Relaxed structures: Al2Ge2O7

In Al2Ge2O7, every Al atom was replaced by Sc, Ga, Y or In. Each began in the structure of Al2Ge2O7, and the atoms and the lattice relaxed within its symmetry.

Sc2Ge2O7 (C2/c), relaxed in r2SCAN (VASP):
{"group": "C2/c", "cell": {"a": 6.576, "b": 8.721, "c": 9.854, "beta": 102.57}, "sites": [["Ge", "8f", 0.2361, 0.4964, 0.2021], ["O", "4e", 0, 0.4725, 0.25], ["O", "8f", 0.0879, 0.0008, 0.1352], ["O", "8f", 0.2302, 0.3374, 0.6008], ["O", "8f", 0.246, 0.3293, 0.104], ["Sc", "8f", 0.0008, 0.1908, 0.002]]}

Sc2Ge2O7 (C2/c), relaxed in PBEsol (Quantum ESPRESSO):
{"group": "C2/c", "cell": {"a": 6.521, "b": 8.688, "c": 9.837, "beta": 102.36}, "sites": [["Ge", "8f", 0.2376, 0.4947, 0.2018], ["O", "4e", 0, 0.4594, 0.25], ["O", "8f", 0.0853, 0.001, 0.1346], ["O", "8f", 0.2264, 0.3384, 0.5991], ["O", "8f", 0.2498, 0.3257, 0.1045], ["Sc", "8f", 0.0011, 0.1912, 0.0031]]}

Sc2Ge2O7 (C2/c), relaxed in LDA (CP2K):
{"group": "C2/c", "cell": {"a": 6.492, "b": 8.539, "c": 9.664, "beta": 102.29}, "sites": [["Ge", "8f", 0.235, 0.4928, 0.2033], ["O", "4e", 0, 0.452, 0.25], ["O", "8f", 0.0892, 0.0005, 0.1341], ["O", "8f", 0.2256, 0.3409, 0.5997], ["O", "8f", 0.2465, 0.1755, 0.8936], ["Sc", "8f", 0.001, 0.1922, 0.0041]]}

Ga2Ge2O7 (C2/c), relaxed in LDA (CP2K):
{"group": "C2/c", "cell": {"a": 7.063, "b": 7.958, "c": 9.702, "beta": 110.76}, "sites": [["Ga", "8f", 0.0457, 0.18, 0.9802], ["Ge", "8f", 0.2001, 0.4981, 0.7037], ["O", "4e", 0, 0.4315, 0.25], ["O", "8f", 0.0887, 0.0202, 0.1334], ["O", "8f", 0.1613, 0.3277, 0.5928], ["O", "8f", 0.245, 0.1714, 0.8882]]}

Y2Ge2O7 (C2/c), relaxed in r2SCAN (VASP):
{"group": "C2/c", "cell": {"a": 6.997, "b": 9.118, "c": 9.902, "beta": 101.79}, "sites": [["Ge", "8f", 0.2275, 0.492, 0.2061], ["O", "4e", 0, 0.4555, 0.25], ["O", "8f", 0.1048, 0.0016, 0.637], ["O", "8f", 0.2278, 0.3481, 0.6073], ["O", "8f", 0.2487, 0.1638, 0.8927], ["Y", "8f", 0, 0.1951, 0.4937]]}

Y2Ge2O7 (C2/c), relaxed in PBEsol (Quantum ESPRESSO):
{"group": "C2/c", "cell": {"a": 6.96, "b": 9.075, "c": 9.874, "beta": 101.6}, "sites": [["Ge", "8f", 0.2286, 0.4903, 0.2063], ["O", "4e", 0, 0.4455, 0.25], ["O", "8f", 0.1031, 0.0022, 0.6361], ["O", "8f", 0.2259, 0.3484, 0.607], ["O", "8f", 0.2457, 0.1664, 0.8928], ["Y", "8f", 0.0002, 0.1958, 0.492]]}

Y2Ge2O7 (C2/c), relaxed in LDA (CP2K):
{"group": "C2/c", "cell": {"a": 6.909, "b": 8.89, "c": 9.676, "beta": 101.01}, "sites": [["Ge", "8f", 0.2284, 0.4871, 0.2089], ["O", "4e", 0, 0.4354, 0.25], ["O", "8f", 0.1065, 0.0035, 0.6343], ["O", "8f", 0.2241, 0.3508, 0.609], ["O", "8f", 0.2403, 0.169, 0.8902], ["Y", "8f", 0.0003, 0.1988, 0.489]]}

Sc2Ge2O7 (C2/c), held on the lattice of Al2Ge2O7, relaxed in r2SCAN (VASP):
{"group": "C2/c", "cell": {"a": 7.161, "b": 7.741, "c": 9.723, "beta": 110.43}, "sites": [["Ge", "8f", 0.2481, 0.2668, 0.2048], ["O", "4e", 0, 0.1768, 0.75], ["O", "8f", 0.1061, 0.4563, 0.1396], ["O", "8f", 0.1454, 0.1213, 0.067], ["O", "8f", 0.1934, 0.2314, 0.3613], ["Sc", "8f", 0.197, 0.4434, 0.4787]]}

Sc2Ge2O7 (C2/c), held on the lattice of Al2Ge2O7, relaxed in PBEsol (Quantum ESPRESSO):
{"group": "C2/c", "cell": {"a": 7.178, "b": 7.765, "c": 9.736, "beta": 110.57}, "sites": [["Ge", "8f", 0.2494, 0.2661, 0.2048], ["O", "4e", 0, 0.1718, 0.75], ["O", "8f", 0.1055, 0.4549, 0.1379], ["O", "8f", 0.1493, 0.1184, 0.068], ["O", "8f", 0.1941, 0.2313, 0.362], ["Sc", "8f", 0.1948, 0.4422, 0.4784]]}

Sc2Ge2O7 (C2/c), held on the lattice of Al2Ge2O7, relaxed in LDA (CP2K):
{"group": "C2/c", "cell": {"a": 7.041, "b": 7.684, "c": 9.609, "beta": 110.69}, "sites": [["Ge", "8f", 0.247, 0.2673, 0.2047], ["O", "4e", 0, 0.174, 0.75], ["O", "8f", 0.1054, 0.4567, 0.1388], ["O", "8f", 0.1434, 0.1217, 0.0677], ["O", "8f", 0.1932, 0.2325, 0.3614], ["Sc", "8f", 0.1999, 0.4439, 0.4797]]}
